Computed properties of BeHgZn2Te4 (P-4m2)

This crystal was derived from CdHgZn2Te4 (P-4m2; itself made from HgZnTe2 by substitution) by replacing Cd by Be.

How was it computed?
We optimised the atoms and lattice with plane-wave HSE06 in our DFT code, keeping the symmetry. For comparison we relaxed it with r2SCAN (our DFT code) and the machine-learned potential SevenNet-l3i5.

Computing times, on virtual CPUs of a shared AMD EPYC server
Method | k-points | One run
HSE06 (our DFT code) | 6×6×2 | 96 s on 2 CPUs
r2SCAN (our DFT code) | 6×6×2 | 52 s on 1 CPU
M11-L (VASP) | 6×6×2 | not given
r2SCAN+D4 (VASP) | 6×6×2 | not given
DD-r2SCANH (VASP) | 3×3×1 | not given
SevenNet-l3i5 | n/a | under 1 s on 1 CPU
One run is the wall time to compute the 8-atom cell from scratch, at fixed geometry with those k-points, plus any analysis of its bands, orbitals and charges, which differs between methods. One run of DD-r2SCANH (VASP) leaves out the run for its permittivity.

Spin-orbit coupling is left out of the properties listed below, though the crystal holds Hg and Te.

Where are the atoms?
The crystal is tetragonal (P-4m2). Its primitive cell in POSCAR format:
BeHgZn2Te4
1.0
4.3035 0 0
0 4.3035 0
0 0 12.4036
Zn Be Te Hg
2 1 4 1
Direct
0.5 0.5 0.2687
0.5 0.5 0.7313
0 0 0.5
0 0.5 0.1448
0.5 0 0.3949
0 0.5 0.6051
0.5 0 0.8552
0 0 0

Be has 4 Te at 2.52 Å; Zn has 4 Te at 2.64 to 2.66 Å; Hg has 4 Te at 2.80 Å.

What does the calculation predict?
Property | HSE06 | r2SCAN | SevenNet-l3i5
Band gap (eV) | 1.70 | 1.29 | n/a
Formation energy (eV/atom) | −0.467 | −0.415 | −0.351
Volume per atom (Å³) | 28.71 | 28.61 | 29.63
Bulk modulus (GPa) | n/a | n/a | 43
Harmonic-mean electron mass (m_e) | n/a | 0.111 | n/a
Harmonic-mean hole mass (m_e) | n/a | 0.22 | n/a

In HSE06 the gap is direct. All-electron LDA in the program FLEUR disagrees on the band gap, giving 0.66 eV. LDA in the program Quantum ESPRESSO disagrees on the band gap, giving 0.67 eV.

What is known of its stability?
At 0 K, HSE06 finds no imaginary vibration at the zone centre, though PBEsol in our DFT code finds a vibration that is very soft or unstable.